Mg2LuBiO6 (R3)

Mg2LuBiO6 was modelled from Mg2ScBiO6 (R3) by replacing Sc by Lu.

Structure relaxed by r2SCAN in the program VASP. Relaxed separately: the hybrid HSE06 (VASP), PBEsol (VASP) and the machine-learned potential MACE-MPA-0.

Computing times, on virtual CPUs of a shared Intel Xeon server
Method | k-points | One run
r2SCAN (VASP) | 5×5×5 | 4.7 min on 1 CPU
PBEsol (VASP) | 5×5×5 | 2 min on 1 CPU
mBJ (VASP) | 5×5×5 | 4.6 min on 1 CPU
MS0 (VASP) | 5×5×5 | 4.6 min on 1 CPU
HSE06 (VASP) | 3×3×3 | 3.1 min on 16 CPUs
HSEsol (VASP) | 3×3×3 | 3.1 min on 16 CPUs
MACE-MPA-0 | n/a | under 1 s on 1 CPU
One run is the wall time to compute the 10-atom cell from scratch, at fixed geometry with those k-points, plus any analysis of its bands, orbitals and charges, which differs between methods. Semilocal runs correct the energies, forces and stresses of HSE06 (VASP) and HSEsol (VASP) for a coarse k-mesh, and a single run's time leaves them out.

Spin-orbit coupling is left out of the properties listed below, though the crystal holds Bi. The HSE06 k-mesh is coarse, which can put its gap about 0.05 eV off.

Property | r2SCAN | HSE06 | PBEsol | MACE-MPA-0
Band gap (eV) | 2.15 | 3.49 | 1.63 | n/a
Formation energy (eV/atom) | −2.532 | −2.351 | −2.372 | −2.456
Volume per atom (Å³) | 12.02 | 11.99 | 12.02 | 12.43
Mean static permittivity | n/a | n/a | 13.1 | n/a
Bulk modulus (GPa) | 141 | n/a | 135 | 133
Harmonic-mean electron mass (m_e) | 0.474 | 0.468 | 0.404 | n/a
Mean electronic permittivity | n/a | n/a | 4.87 | n/a
Shear modulus (GPa) | 80 | n/a | 74 | 70
Debye temperature from elasticity (K) | 479 | n/a | 460 | 450
Highest TO phonon at Γ (cm⁻¹) | n/a | n/a | 605 | 596

In r2SCAN the gap is indirect; the valence edge is mainly O p; the conduction edge is mainly O p and Bi s. mBJ in the program VASP disagrees on the harmonic-mean electron mass, giving 0.740 m_e.

At 0 K, PBEsol finds no imaginary vibration at the zone centre.

Trigonal, R3 (No. 146, hexagonal axes), with a = 5.373 Å, c = 14.419 Å
O 9b (0.3052, 0.2814, 0.1016), 9b (0.0312, 0.3588, 0.2709)
Mg 3a (0, 0, 0.2073), 3a (0, 0, 0.7057)
Lu 3a (0, 0, 0.4923)
Bi 3a (0, 0, 0.0005)

Lu has 6 O at 2.16 to 2.30 Å; Mg has 6 O at 2.03 to 2.20 Å; Bi has 6 O at 2.10 to 2.15 Å.